Relaxed structures: CuHf2Sb3

One point defect at a time was put into CuHf2Sb3: Sb vacancy (5-fold site); Hf vacancy. The perfect cell has 24 atoms. Its lattice was held, and the atoms relaxed.

A neutral Sb vacancy (5-fold site) in CuHf2Sb3 (P-4m2), 24-atom cell, relaxed in PBE (VASP):
23
Lattice="0 7.8445 0 -7.8445 0 0 3.9222 3.9222 8.5685" pbc="T T T"
Cu -3.922 0.029 0.004
Sb -5.974 1.961 0.043
Sb -1.871 1.961 0.043
Cu -3.922 3.893 0.004
Cu 0 3.961 0.155
Cu 0 7.805 0.155
Hf -5.793 3.972 2.231
Hf -2.051 3.972 2.231
Hf -5.793 7.795 2.231
Hf -2.051 7.795 2.231
Sb 0 5.883 3.119
Sb -3.922 1.961 3.206
Sb -3.922 5.883 3.249
Sb -1.918 3.906 5.294
Sb 1.918 3.906 5.294
Sb -1.918 7.861 5.294
Sb 1.918 7.861 5.294
Hf -3.922 5.883 6.278
Hf -3.922 9.806 6.317
Hf 0 9.806 6.319
Hf 0 5.883 6.379
Sb -1.941 9.806 8.542
Sb 1.941 9.806 8.542
